Relaxed structures: In2Ga3PAs4

In In2Ga3PAs4, every P atom was replaced by N or Sb. Each began in the structure of In2Ga3PAs4, and the atoms and the lattice relaxed within its symmetry.

In2Ga3PAs4 (R3m), relaxed in PBE (CP2K):
{"group": "R3m", "cell": {"a": 4.172, "c": 51.172}, "sites": [["As", "3a", 0, 0, 0.0495], ["As", "3a", 0, 0, 0.447], ["As", "3a", 0, 0, 0.6517], ["As", "3a", 0, 0, 0.8528], ["Ga", "3a", 0, 0, 0.0006], ["Ga", "3a", 0, 0, 0.2018], ["Ga", "3a", 0, 0, 0.3983], ["In", "3a", 0, 0, 0.5993], ["In", "3a", 0, 0, 0.8004], ["P", "3a", 0, 0, 0.2485]]}

In2Ga3NAs4 (R3m), relaxed in PBE (CP2K):
{"group": "R3m", "cell": {"a": 4.044, "c": 49.721}, "sites": [["As", "3a", 0, 0, 0.1425], ["As", "3a", 0, 0, 0.3528], ["As", "3a", 0, 0, 0.5519], ["As", "3a", 0, 0, 0.9522], ["Ga", "3a", 0, 0, 0.0026], ["Ga", "3a", 0, 0, 0.6019], ["Ga", "3a", 0, 0, 0.7914], ["In", "3a", 0, 0, 0.1959], ["In", "3a", 0, 0, 0.407], ["N", "3a", 0, 0, 0.7518]]}

In2Ga3SbAs4 (R3m), relaxed in PBE (CP2K):
{"group": "R3m", "cell": {"a": 4.267, "c": 52.639}, "sites": [["As", "3a", 0, 0, 0.0509], ["As", "3a", 0, 0, 0.4461], ["As", "3a", 0, 0, 0.6556], ["As", "3a", 0, 0, 0.8489], ["Ga", "3a", 0, 0, 0.0032], ["Ga", "3a", 0, 0, 0.1963], ["Ga", "3a", 0, 0, 0.3987], ["In", "3a", 0, 0, 0.605], ["In", "3a", 0, 0, 0.7977], ["Sb", "3a", 0, 0, 0.2476]]}
